Relaxed structures: La4Ni3Bi8

In La4Ni3Bi8, one Bi atom in 16 (site 2 of 4) was replaced by Sn or Pb. All runs used one cell of 30 atoms, in which the atoms and the lattice relaxed.

La4Ni3Bi8 (P-4m2), relaxed in r2SCAN:
{"group": "P-4m2", "cell": {"a": 4.584, "c": 19.949}, "sites": [["Bi", "2e", 0, 0, 0.2505], ["Bi", "2f", 0.5, 0.5, 0.2519], ["Bi", "2g", 0, 0.5, 0.4379], ["Bi", "2g", 0, 0.5, 0.9341], ["La", "2g", 0, 0.5, 0.1174], ["La", "2g", 0, 0.5, 0.6149], ["Ni", "1a", 0, 0, 0], ["Ni", "1b", 0.5, 0.5, 0], ["Ni", "1c", 0.5, 0.5, 0.5]]}

La4Ni3Bi8 (P-4m2), relaxed in PBEsol:
{"group": "P-4m2", "cell": {"a": 4.547, "c": 19.395}, "sites": [["Bi", "2e", 0, 0, 0.251], ["Bi", "2f", 0.5, 0.5, 0.252], ["Bi", "2g", 0, 0.5, 0.4349], ["Bi", "2g", 0, 0.5, 0.9304], ["La", "2g", 0, 0.5, 0.1159], ["La", "2g", 0, 0.5, 0.6137], ["Ni", "1a", 0, 0, 0], ["Ni", "1b", 0.5, 0.5, 0], ["Ni", "1c", 0.5, 0.5, 0.5]]}

Sn substituting for Bi (site 2 of 4) in La4Ni3Bi8 (P-4m2), 1 in 16, relaxed in r2SCAN:
30
Lattice="4.5681 -4.5725 0 -4.5681 -4.5725 0 -4.5681 0 -19.9793" pbc="T T T"
Ni -2.284 -6.859 -19.965
Ni -4.568 -4.573 -19.975
Ni 0 -4.573 -19.975
Bi -6.852 -4.575 -18.655
Bi -2.284 -4.57 -18.655
La -4.58 -6.859 -17.633
La -4.556 -2.286 -17.633
Bi -4.568 -4.573 -14.986
Bi 0 -4.573 -14.986
Bi -2.284 -6.859 -14.942
Sn -2.284 -2.286 -14.922
La -6.852 -4.594 -12.283
La -2.284 -4.551 -12.283
Bi -4.572 -6.859 -11.243
Bi -4.564 -2.286 -11.243
Ni -2.284 -6.859 -10.002
Ni -2.284 -2.286 -9.979
Bi -2.284 -4.577 -8.753
Bi 2.284 -4.568 -8.753
La 0.003 -6.859 -7.695
La -0.003 -2.286 -7.695
Bi -2.284 -6.859 -5.037
Bi -4.568 -4.573 -5.005
Bi 0 -4.573 -5.005
Bi -2.284 -2.286 -5.027
La -2.284 -4.574 -2.351
La 2.284 -4.571 -2.351
Bi 0.004 -6.859 -1.314
Bi -0.004 -2.286 -1.314
Ni -2.284 -6.859 -0.011

Sn substituting for Bi (site 2 of 4) in La4Ni3Bi8 (P-4m2), 1 in 16, relaxed in PBEsol:
30
Lattice="4.5336 -4.5364 0 -4.5336 -4.5364 0 -4.5336 0 -19.3999" pbc="T T T"
Ni -2.267 -6.805 -19.382
Ni -4.534 -4.536 -19.389
Ni 0 -4.536 -19.389
Bi -6.8 -4.543 -18.028
Bi -2.267 -4.529 -18.028
La -4.535 -6.805 -17.149
La -4.532 -2.268 -17.149
Bi -2.267 -6.805 -14.51
Bi -4.534 -4.536 -14.537
Bi 0 -4.536 -14.537
Sn -2.267 -2.268 -14.496
La -6.8 -4.549 -11.906
La -2.267 -4.524 -11.906
Bi -4.542 -6.805 -10.987
Bi -4.526 -2.268 -10.987
Ni -2.267 -6.805 -9.721
Ni -2.267 -2.268 -9.693
Bi -2.267 -4.543 -8.444
Bi 2.267 -4.53 -8.444
La 0.005 -6.805 -7.501
La -0.005 -2.268 -7.501
Bi -2.267 -6.805 -4.898
Bi -4.534 -4.536 -4.87
Bi 0 -4.536 -4.87
Bi -2.267 -2.268 -4.884
La -2.267 -4.54 -2.249
La 2.267 -4.533 -2.249
Bi 0.005 -6.805 -1.344
Bi -0.005 -2.268 -1.344
Ni -2.267 -6.805 -0.007

Pb substituting for Bi (site 2 of 4) in La4Ni3Bi8 (P-4m2), 1 in 16, relaxed in r2SCAN:
30
Lattice="4.5772 -4.5811 0 -4.5772 -4.5811 0 -4.5772 0 -19.9726" pbc="T T T"
Ni -2.289 -6.872 -19.958
Bi -6.866 -4.593 -18.654
Bi -2.289 -4.569 -18.654
La -4.564 -6.872 -17.651
La -4.59 -2.291 -17.651
Bi -4.577 -4.581 -14.989
Bi 0 -4.581 -14.989
Bi -2.289 -6.872 -14.941
Pb -2.289 -2.291 -14.888
La -6.866 -4.576 -12.251
La -2.289 -4.587 -12.251
Bi -4.593 -6.872 -11.241
Bi -4.562 -2.291 -11.241
Ni -2.289 -6.872 -10.001
Ni -2.289 -2.291 -9.966
Bi -2.289 -4.588 -8.741
Bi 2.289 -4.574 -8.741
La 0.004 -6.872 -7.693
La -0.004 -2.291 -7.693
Bi -2.289 -6.872 -5.038
Bi -4.577 -4.581 -5.005
Bi 0 -4.581 -5.005
Bi -2.289 -2.291 -5.025
La -2.289 -4.586 -2.35
La 2.289 -4.576 -2.35
Bi 0.006 -6.872 -1.319
Bi -0.006 -2.291 -1.319
Ni -2.289 -6.872 -0.017
Ni 0 -4.581 0.001
Ni 0 0 0.001

Pb substituting for Bi (site 2 of 4) in La4Ni3Bi8 (P-4m2), 1 in 16, relaxed in PBEsol:
30
Lattice="4.5424 -4.5443 0 -4.5424 -4.5443 0 -4.5424 0 -19.3969" pbc="T T T"
Ni -2.271 -6.816 -19.381
Ni -4.542 -4.544 -19.392
Ni 0 -4.544 -19.392
Bi -6.814 -4.561 -18.033
Bi -2.271 -4.527 -18.033
La -4.522 -6.816 -17.169
La -4.563 -2.272 -17.169
Bi -2.271 -6.816 -14.51
Bi -4.542 -4.544 -14.537
Bi 0 -4.544 -14.537
Pb -2.271 -2.272 -14.475
La -2.271 -4.555 -11.879
La -6.814 -4.534 -11.879
Bi -4.561 -6.816 -10.983
Bi -4.524 -2.272 -10.983
Ni -2.271 -6.816 -9.719
Ni -2.271 -2.272 -9.682
Bi -2.271 -4.552 -8.432
Bi 2.271 -4.536 -8.432
La 0.006 -6.816 -7.5
La -0.006 -2.272 -7.5
Bi -2.271 -6.816 -4.899
Bi -4.542 -4.544 -4.87
Bi 0 -4.544 -4.87
Bi -2.271 -2.272 -4.882
La -2.271 -4.55 -2.249
La 2.271 -4.539 -2.249
Bi 0.006 -6.816 -1.351
Bi -0.006 -2.272 -1.351
Ni -2.271 -6.816 -0.014
